Relaxed structures from a DFT study of C on Te's site in TeO2 (P41212)

They can include metastable forms and reference structures, such as a clean host or a free molecule. Learned potentials proposed many of the starting structures, and made any amorphous part.

A periodic cell (CO32Te15, charge +2), relaxed in DD-RSH-CAM:
48
Lattice="-9.6885 0 0 0 -9.6885 0 -4.8443 -4.8443 7.7035" pbc="T T T"
Te -4.715 -4.818 0.056
Te -9.571 -4.617 0.055
C -9.011 -9.595 0.6
O -8.384 -6.287 0.555
O -3.078 -5.92 0.597
O -3.145 -1.15 0.572
O -8.326 -1.016 0.615
O -4.175 -8.277 1.415
O -8.975 -3.64 1.503
O -9.012 -8.877 1.653
O -4.439 -3.966 1.804
Te -7.573 -7.2 1.927
Te -2.686 -7.021 2.008
Te -7.526 -2.164 2.028
Te -2.493 -2.025 2.046
O -6.331 -5.634 2.09
O -11.048 -10.267 2.563
O -6.317 -10.311 2.609
O -11.05 -5.545 2.594
O -8.728 -11.396 3.347
O -3.739 -11.24 3.301
O -8.656 -6.722 3.344
O -3.917 -6.301 3.294
Te -5.187 -4.901 3.336
O -6.552 -3.449 3.674
Te -9.813 -9.779 3.867
Te -9.83 -5.076 3.908
Te -5.141 -9.862 3.966
O -11.243 -3.541 4.328
O -11.406 -8.494 4.459
O -6.617 -8.528 4.605
O -4.332 -3.801 4.642
O -6.061 -5.494 4.894
O -5.621 -11.108 5.272
O -10.403 -10.839 5.327
O -10.423 -6.085 5.348
Te -6.038 -13.114 5.562
Te -11.794 -12.129 5.677
Te -11.885 -7.488 5.928
Te -7.172 -7.429 5.984
O -8.355 -4.033 6.345
O -13.144 -9.066 6.459
O -8.301 -8.868 6.67
O -10.955 -12.849 7.143
O -5.814 -7.76 7.177
O -4.736 -14.145 7.273
O -10.72 -8.042 7.272
Te -9.453 -14.254 7.675
